Relaxed structures: Co2AuAgSn4

One point defect at a time was put into Co2AuAgSn4: Ag vacancy; Co-on-Sn antisite (next to 2 Ag, 1 Au, 3 Co and 3 Sn). The perfect cell has 32 atoms. Its lattice was held, and the atoms relaxed.

Co2AuAgSn4 (P2/m), relaxed in r2SCAN:
{"group": "P2/m", "cell": {"a": 5.357, "b": 4.088, "c": 7.09, "beta": 90.04}, "sites": [["Ag", "1h", 0.5, 0.5, 0.5], ["Au", "1d", 0.5, 0, 0], ["Co", "1a", 0, 0, 0], ["Co", "1f", 0, 0.5, 0.5], ["Sn", "2m", 0.1995, 0, 0.6678], ["Sn", "2n", 0.2005, 0.5, 0.1661]]}

Co2AuAgSn4 (P2/m), relaxed in PBEsol:
{"group": "P2/m", "cell": {"a": 5.314, "b": 4.063, "c": 7.046, "beta": 90.02}, "sites": [["Ag", "1h", 0.5, 0.5, 0.5], ["Au", "1d", 0.5, 0, 0], ["Co", "1a", 0, 0, 0], ["Co", "1f", 0, 0.5, 0.5], ["Sn", "2m", 0.2037, 0, 0.6671], ["Sn", "2n", 0.2038, 0.5, 0.1666]]}

A neutral Ag vacancy in Co2AuAgSn4 (P2/m), 32-atom cell, relaxed in r2SCAN:
{"group": "C2/m", "cell": {"a": 10.714, "b": 16.353, "c": 8.884, "beta": 127.05}, "sites": [["Ag", "2d", 0, 0.5, 0.5], ["Ag", "4h", 0, 0.2465, 0.5], ["Au", "8j", 0.2456, 0.1245, 0.9919], ["Co", "4f", 0.25, 0.25, 0.5], ["Co", "4g", 0, 0.1244, 0], ["Co", "4g", 0, 0.3759, 0], ["Co", "4i", 0.2473, 0.5, 0.5009], ["Sn", "4i", 0.0122, 0, 0.824], ["Sn", "4i", 0.0196, 0.5, 0.8349], ["Sn", "8j", 0.0155, 0.2514, 0.8339], ["Sn", "8j", 0.2286, 0.12, 0.661], ["Sn", "8j", 0.2316, 0.3738, 0.6696]]}

A neutral Ag vacancy in Co2AuAgSn4 (P2/m), 32-atom cell, relaxed in PBEsol:
{"group": "C2/m", "cell": {"a": 10.627, "b": 16.252, "c": 8.823, "beta": 127.01}, "sites": [["Ag", "2d", 0, 0.5, 0.5], ["Ag", "4h", 0, 0.2466, 0.5], ["Au", "8j", 0.2458, 0.1247, 0.9922], ["Co", "4f", 0.25, 0.25, 0.5], ["Co", "4g", 0, 0.1238, 0], ["Co", "4g", 0, 0.376, 0], ["Co", "4i", 0.247, 0.5, 0.501], ["Sn", "4i", 0.0141, 0, 0.8216], ["Sn", "4i", 0.021, 0.5, 0.8342], ["Sn", "8j", 0.0167, 0.2514, 0.8336], ["Sn", "8j", 0.2243, 0.1193, 0.6592], ["Sn", "8j", 0.2291, 0.3737, 0.6689]]}

A neutral Co-on-Sn antisite (next to 2 Ag, 1 Au, 3 Co and 3 Sn) in Co2AuAgSn4 (P2/m), 32-atom cell, spin-polarized, relaxed in r2SCAN (doubtful):
32
Lattice="-5.3594 0 7.0917 5.355 0 7.0884 5.3572 8.1767 -0.0016" pbc="T T T"
Co 0.009 0 0.033
Sn 1.085 2.054 1.184
Sn 4.24 4.064 2.343
Sn -1.096 0 2.373
Ag 2.719 1.868 3.461
Co -0.008 2.052 3.544
Co 5.35 6.124 3.543
Ag 2.674 6.127 3.562
Sn 1.07 4.071 4.705
Sn 1.047 0 4.762
Sn -1.106 2.039 5.937
Sn 4.246 2.018 5.881
Sn 4.251 6.138 5.936
Au 2.662 0 7.113
Co -0.012 4.113 7.064
Au 2.659 4.063 7.06
Co 5.345 4.064 7.063
Au 8.016 4.114 7.059
Co -0.038 0 7.184
Au -2.635 0 7.261
Sn 1.047 2.048 8.275
Sn 1.083 6.122 8.274
Sn 6.404 6.129 8.274
Co -0.716 0 9.448
Sn 4.238 4.113 9.433
Co -0.027 1.982 10.599
Co 5.33 6.195 10.598
Ag 2.717 6.309 10.551
Ag 2.672 2.049 10.652
Sn 1.037 0 11.83
Sn 1.068 4.106 11.795
Sn 4.244 6.159 12.971

A neutral Co-on-Sn antisite (next to 2 Ag, 1 Au, 3 Co and 3 Sn) in Co2AuAgSn4 (P2/m), 32-atom cell, spin-polarized, relaxed in PBEsol:
32
Lattice="-5.3148 0 7.0466 5.3124 0 7.0448 5.3136 8.126 -0.0009" pbc="T T T"
Co 0.007 0 0.039
Sn 1.062 2.052 1.174
Sn 4.188 4.026 2.34
Sn -1.104 0 2.363
Ag 2.709 1.788 3.41
Co -0.011 2.036 3.524
Ag 2.65 6.086 3.537
Co 5.302 6.09 3.523
Sn 1.077 4.041 4.651
Sn 1.025 0 4.753
Sn 4.211 2.005 5.835
Sn -1.108 2.018 5.902
Sn 4.206 6.108 5.901
Au 2.636 4.039 7.009
Co 5.301 4.041 7.011
Co -0.013 4.085 7.012
Au 7.95 4.087 7.008
Au 2.644 0 7.063
Co -0.037 0 7.161
Au -2.6 0 7.295
Sn 1.046 2.036 8.223
Sn 1.061 6.074 8.22
Sn 6.359 6.09 8.222
Co -0.692 0 9.401
Sn 4.186 4.1 9.386
Co -0.02 1.944 10.524
Co 5.294 6.182 10.523
Ag 2.708 6.338 10.455
Ag 2.649 2.04 10.583
Sn 1.076 4.085 11.696
Sn 1.067 0 11.781
Sn 4.21 6.121 12.881
